Tetragonal ScPd2Ag from first principles

ScPd2Ag was modelled from ScPd2Cu (P4/mmm) by replacing Cu by Ag.

We optimised the atoms and lattice with plane-wave r2SCAN in our DFT code, keeping the symmetry. For comparison we relaxed it with the hybrid HSE06 (our DFT code).

Computing times, on virtual CPUs of a shared AMD EPYC server
Method | k-points | One run
r2SCAN (our DFT code) | 10×10×11 | 46 s on 1 CPU
MS2 (GPAW) | 10×10×11 | not given
HSE06 (our DFT code) | 8×8×9 | 33 s on 4 CPUs
One run is the wall time to compute the 4-atom cell from scratch, at fixed geometry with those k-points, plus any analysis of its bands, orbitals and charges, which differs between methods.

The plasma energy is the unscreened one, from the bands' slopes on the Fermi surface, which was sampled on a fine grid of its own, and not on the k-mesh. It is not the plasmon's energy, which is shifted by transitions between bands. Among metals that have been measured, Drude fits to optical data mostly come within 10% of such values for simple and noble metals. They are up to about 40% lower for transition metals and their compounds, and lower still for strongly correlated ones. The mean over directions is a root mean square. The resistivity is only the part that phonons cause in a perfect, ordered crystal, by the Boltzmann equation with harmonic phonons and no thermal expansion. In tests, half of 74 compounds measured 1.1 to 2 times r2SCAN's value, or 1.2 to 2.1 times PBEsol's, in part from their defects. A quarter measured more, carbides often several times as much, and a few about a third less than was computed. The mean over directions is the inverse of the mean conductivity, and is near a polycrystal's value. HSE06 tends to make a metal's bands too wide and its moments too large, so a GGA is often nearer to measurement.

The crystal is tetragonal (P4/mmm). Its primitive cell in extended XYZ format, in Å:
4
Lattice="4.1348 0 0 0 4.1348 0 0 0 3.7998" pbc="T T T"
Sc 0 0 0
Ag 2.067 2.067 0
Pd 0 2.067 1.9
Pd 2.067 0 1.9

At 0 K, r2SCAN finds no imaginary vibration in a supercell of 144 atoms.

Property | Method and value
Formation energy (eV/atom) | r2SCAN gives −0.705, HSE06 gives −0.815
Volume per atom (Å³) | r2SCAN gives 16.24, HSE06 gives 16.36
Resistivity from phonons at 300 K (mean over directions), in μΩ cm | r2SCAN gives 14.8
Drude plasma energy (mean over directions), in eV | r2SCAN gives 2.61

It has no band gap in r2SCAN. It has none in HSE06 either.